Relaxed structures: Y3Ru3Ga8

In Y3Ru3Ga8, one Y atom in 6 (16-fold site) was replaced by Ca or Sc. All runs used one cell of 28 atoms, in which the atoms and the lattice relaxed.

Y3Ru3Ga8 (C2/m), relaxed in r2SCAN+SOC:
{"group": "C2/m", "cell": {"a": 13.171, "b": 9.674, "c": 4.165, "beta": 108.4}, "sites": [["Ga", "8j", 0.1194, 0.2854, 0.1189], ["Ga", "8j", 0.1699, 0.1341, 0.6694], ["Ru", "2b", 0, 0.5, 0], ["Ru", "4h", 0, 0.2708, 0.5], ["Y", "2a", 0, 0, 0], ["Y", "4i", 0.1668, 0.5, 0.666]]}

Y3Ru3Ga8 (C2/m), relaxed in HISS:
{"group": "C2/m", "cell": {"a": 13.172, "b": 9.672, "c": 4.153, "beta": 108.32}, "sites": [["Ga", "8j", 0.1171, 0.2868, 0.1164], ["Ga", "8j", 0.1713, 0.1366, 0.6701], ["Ru", "2b", 0, 0.5, 0], ["Ru", "4h", 0, 0.2676, 0.5], ["Y", "2a", 0, 0, 0], ["Y", "4i", 0.1623, 0.5, 0.6613]]}

Ca substituting for Y (16-fold site) in Y3Ru3Ga8 (C2/m), 1 in 6, relaxed in r2SCAN:
{"group": "C2/m", "cell": {"a": 13.161, "b": 9.696, "c": 8.376, "beta": 108.5}, "sites": [["Ca", "2a", 0, 0, 0], ["Ga", "8j", 0.1182, 0.2848, 0.0593], ["Ga", "8j", 0.1195, 0.2861, 0.5591], ["Ga", "8j", 0.1695, 0.1357, 0.8324], ["Ga", "8j", 0.1695, 0.1358, 0.3367], ["Ru", "2b", 0, 0.5, 0], ["Ru", "2d", 0, 0.5, 0.5], ["Ru", "8j", 0.0004, 0.2734, 0.7488], ["Y", "2c", 0, 0, 0.5], ["Y", "4i", 0.1662, 0.5, 0.8332], ["Y", "4i", 0.1669, 0.5, 0.3326]]}

Ca substituting for Y (16-fold site) in Y3Ru3Ga8 (C2/m), 1 in 6, relaxed in PBEsol:
{"group": "C2/m", "cell": {"a": 13.084, "b": 9.6, "c": 8.323, "beta": 108.5}, "sites": [["Ca", "2a", 0, 0, 0], ["Ga", "8j", 0.1188, 0.2847, 0.0596], ["Ga", "8j", 0.12, 0.2859, 0.5595], ["Ga", "8j", 0.17, 0.1355, 0.3368], ["Ga", "8j", 0.17, 0.1355, 0.8328], ["Ru", "2b", 0, 0.5, 0], ["Ru", "2d", 0, 0.5, 0.5], ["Ru", "8j", 0.0003, 0.275, 0.7488], ["Y", "2c", 0, 0, 0.5], ["Y", "4i", 0.1675, 0.5, 0.8337], ["Y", "4i", 0.1679, 0.5, 0.3332]]}

Ca substituting for Y (16-fold site) in Y3Ru3Ga8 (C2/m), 1 in 6, relaxed in r2SCAN+SOC:
{"group": "C2/m", "cell": {"a": 13.167, "b": 9.695, "c": 8.371, "beta": 108.49}, "sites": [["Ca", "2a", 0, 0, 0], ["Ga", "8j", 0.1182, 0.2847, 0.0593], ["Ga", "8j", 0.1194, 0.2862, 0.5591], ["Ga", "8j", 0.1696, 0.1359, 0.337], ["Ga", "8j", 0.1696, 0.1358, 0.8322], ["Ru", "2b", 0, 0.5, 0], ["Ru", "2d", 0, 0.5, 0.5], ["Ru", "8j", 0.0004, 0.2731, 0.7488], ["Y", "2c", 0, 0, 0.5], ["Y", "4i", 0.1661, 0.5, 0.8333], ["Y", "4i", 0.1668, 0.5, 0.3324]]}

Ca substituting for Y (16-fold site) in Y3Ru3Ga8 (C2/m), 1 in 6, relaxed in HSE06:
{"group": "C2/m", "cell": {"a": 13.203, "b": 9.73, "c": 8.398, "beta": 108.48}, "sites": [["Ca", "2a", 0, 0, 0], ["Ga", "8j", 0.116, 0.2862, 0.0583], ["Ga", "8j", 0.1171, 0.2878, 0.5577], ["Ga", "8j", 0.1704, 0.138, 0.8318], ["Ga", "8j", 0.1705, 0.1379, 0.3381], ["Ru", "2b", 0, 0.5, 0], ["Ru", "2d", 0, 0.5, 0.5], ["Ru", "8j", 0.0005, 0.2719, 0.7488], ["Y", "2c", 0, 0, 0.5], ["Y", "4i", 0.162, 0.5, 0.8312], ["Y", "4i", 0.1633, 0.5, 0.3306]]}

Ca substituting for Y (16-fold site) in Y3Ru3Ga8 (C2/m), 1 in 6, relaxed in HISS:
{"group": "C2/m", "cell": {"a": 13.169, "b": 9.689, "c": 8.362, "beta": 108.44}, "sites": [["Ca", "2a", 0, 0, 0], ["Ga", "8j", 0.116, 0.2859, 0.0584], ["Ga", "8j", 0.117, 0.2875, 0.5576], ["Ga", "8j", 0.1711, 0.1387, 0.3385], ["Ga", "8j", 0.1711, 0.139, 0.8319], ["Ru", "2b", 0, 0.5, 0], ["Ru", "2d", 0, 0.5, 0.5], ["Ru", "8j", 0.0006, 0.2707, 0.7488], ["Y", "2c", 0, 0, 0.5], ["Y", "4i", 0.1613, 0.5, 0.8311], ["Y", "4i", 0.1628, 0.5, 0.3302]]}

Sc substituting for Y (16-fold site) in Y3Ru3Ga8 (C2/m), 1 in 6, relaxed in r2SCAN:
{"group": "C2/m", "cell": {"a": 13.152, "b": 9.605, "c": 8.326, "beta": 108.43}, "sites": [["Ga", "8j", 0.1177, 0.2817, 0.0585], ["Ga", "8j", 0.1201, 0.2852, 0.5601], ["Ga", "8j", 0.1689, 0.1332, 0.8355], ["Ga", "8j", 0.1693, 0.1328, 0.3331], ["Ru", "2b", 0, 0.5, 0], ["Ru", "2d", 0, 0.5, 0.5], ["Ru", "8j", 0.0003, 0.2701, 0.2506], ["Sc", "2a", 0, 0, 0], ["Y", "2c", 0, 0, 0.5], ["Y", "4i", 0.1672, 0.5, 0.8343], ["Y", "4i", 0.1677, 0.5, 0.3323]]}

Sc substituting for Y (16-fold site) in Y3Ru3Ga8 (C2/m), 1 in 6, relaxed in PBEsol:
{"group": "C2/m", "cell": {"a": 13.072, "b": 9.513, "c": 8.279, "beta": 108.44}, "sites": [["Ga", "8j", 0.1183, 0.2816, 0.0589], ["Ga", "8j", 0.1208, 0.2851, 0.5604], ["Ga", "8j", 0.1696, 0.1333, 0.8357], ["Ga", "8j", 0.1697, 0.1329, 0.3336], ["Ru", "2b", 0, 0.5, 0], ["Ru", "2d", 0, 0.5, 0.5], ["Ru", "8j", 0.0002, 0.2722, 0.2507], ["Sc", "2a", 0, 0, 0], ["Y", "2c", 0, 0, 0.5], ["Y", "4i", 0.1684, 0.5, 0.8349], ["Y", "4i", 0.169, 0.5, 0.3329]]}

Sc substituting for Y (16-fold site) in Y3Ru3Ga8 (C2/m), 1 in 6, relaxed in r2SCAN+SOC:
{"group": "C2/m", "cell": {"a": 13.153, "b": 9.603, "c": 8.326, "beta": 108.42}, "sites": [["Ga", "8j", 0.1177, 0.2816, 0.0585], ["Ga", "8j", 0.12, 0.2851, 0.56], ["Ga", "8j", 0.169, 0.1332, 0.8356], ["Ga", "8j", 0.1694, 0.1328, 0.3333], ["Ru", "2b", 0, 0.5, 0], ["Ru", "2d", 0, 0.5, 0.5], ["Ru", "8j", 0.0002, 0.27, 0.2506], ["Sc", "2a", 0, 0, 0], ["Y", "2c", 0, 0, 0.5], ["Y", "4i", 0.1671, 0.5, 0.8343], ["Y", "4i", 0.1676, 0.5, 0.3323]]}

Sc substituting for Y (16-fold site) in Y3Ru3Ga8 (C2/m), 1 in 6, relaxed in HSE06:
{"group": "C2/m", "cell": {"a": 13.203, "b": 9.632, "c": 8.333, "beta": 108.37}, "sites": [["Ga", "8j", 0.1157, 0.2833, 0.0575], ["Ga", "8j", 0.1178, 0.2866, 0.5588], ["Ga", "8j", 0.17, 0.1348, 0.8357], ["Ga", "8j", 0.1706, 0.1344, 0.3337], ["Ru", "2b", 0, 0.5, 0], ["Ru", "2d", 0, 0.5, 0.5], ["Ru", "8j", 0.0003, 0.2674, 0.2505], ["Sc", "2a", 0, 0, 0], ["Y", "2c", 0, 0, 0.5], ["Y", "4i", 0.1631, 0.5, 0.832], ["Y", "4i", 0.1637, 0.5, 0.3306]]}

Sc substituting for Y (16-fold site) in Y3Ru3Ga8 (C2/m), 1 in 6, relaxed in HISS:
{"group": "C2/m", "cell": {"a": 13.165, "b": 9.592, "c": 8.297, "beta": 108.33}, "sites": [["Ga", "8j", 0.1156, 0.2829, 0.0574], ["Ga", "8j", 0.1176, 0.2863, 0.5587], ["Ga", "8j", 0.1705, 0.1354, 0.8358], ["Ga", "8j", 0.1712, 0.135, 0.3341], ["Ru", "2b", 0, 0.5, 0], ["Ru", "2d", 0, 0.5, 0.5], ["Ru", "8j", 0.0003, 0.2659, 0.2503], ["Sc", "2a", 0, 0, 0], ["Y", "2c", 0, 0, 0.5], ["Y", "4i", 0.1623, 0.5, 0.8315], ["Y", "4i", 0.1629, 0.5, 0.3302]]}
